Relaxed structures: Hf2NbTi2C5

The amount of B in Hf2NbTi2C5 was varied, by putting it in place of one C atom (site 2 of 5) in cells of 30 and 10 atoms. In each cell the atoms and the lattice relaxed.

Hf2NbTi2C5 (R3m), relaxed in r2SCAN (VASP):
{"group": "R3m", "cell": {"a": 3.181, "c": 38.808}, "sites": [["C", "3a", 0, 0, 0.0012], ["C", "3a", 0, 0, 0.2014], ["C", "3a", 0, 0, 0.3983], ["C", "3a", 0, 0, 0.5981], ["C", "3a", 0, 0, 0.8013], ["Hf", "3a", 0, 0, 0.0991], ["Hf", "3a", 0, 0, 0.2997], ["Nb", "3a", 0, 0, 0.5017], ["Ti", "3a", 0, 0, 0.6993], ["Ti", "3a", 0, 0, 0.9]]}

B substituting for C (site 2 of 5) in Hf2NbTi2C5 (R3m), 6.67% B, relaxed in PBE (VASP):
30
Lattice="-4.7861 -2.7633 -0.0009 4.7869 -2.7645 0.0005 1.5972 0.9222 12.9592" pbc="T T T"
Hf -3.191 -1.842 1.316
Hf 0 -1.843 1.316
Hf 3.192 -1.843 1.301
C -0.002 -3.686 2.681
C 3.192 -3.682 2.684
C 1.599 -0.923 2.684
Ti -1.594 -2.765 3.888
Ti 1.598 -2.763 3.889
Ti 4.786 -2.763 3.889
C 1.592 -4.603 5.142
C 0.001 -1.848 5.142
C 3.197 -1.84 5.141
Nb 0.002 -3.685 6.409
Nb -1.594 -0.921 6.41
Nb 1.596 -0.921 6.411
C -1.596 -2.762 7.692
C 1.599 -2.762 7.693
C 0.001 -0.002 7.693
Hf -3.168 -1.854 9.079
Hf 3.171 -1.855 9.08
Hf 0.001 -1.817 9.08
C -1.594 -0.92 10.434
C 1.597 -0.921 10.435
B 0.002 -3.684 10.472
Ti -1.636 -2.738 11.7
Ti 1.64 -2.739 11.699
Ti 0.002 -0.048 11.7
C -3.187 -1.842 12.92
C 0.002 -1.839 12.92
C 3.191 -1.843 12.92

B substituting for C (site 2 of 5) in Hf2NbTi2C5 (R3m), 20% B, relaxed in PBE (VASP):
10
Lattice="1.5932 2.7595 0 -1.5932 2.7595 0 0 -1.8397 13.1978" pbc="T T T"
C 0 0 0.01
Hf 0 3.679 1.382
C 0 1.84 2.749
Ti 0 0 3.96
C 0 3.679 5.217
Nb 0 1.84 6.489
C 0 0 7.782
Hf 0 3.679 9.137
B 0 1.84 10.651
Ti 0 0 12.012

B substituting for C (site 2 of 5) in Hf2NbTi2C5 (R3m), 20% B, relaxed in r2SCAN (VASP):
10
Lattice="1.5926 2.7585 0 -1.5926 2.7585 0 0 -1.839 13.1914" pbc="T T T"
C 0 0 0.018
Hf 0 3.678 1.375
C 0 1.839 2.737
Ti 0 0 3.95
C 0 3.678 5.202
Nb 0 1.839 6.49
C 0 0 7.799
Hf 0 3.678 9.14
B 0 1.839 10.647
Ti 0 0 12.004
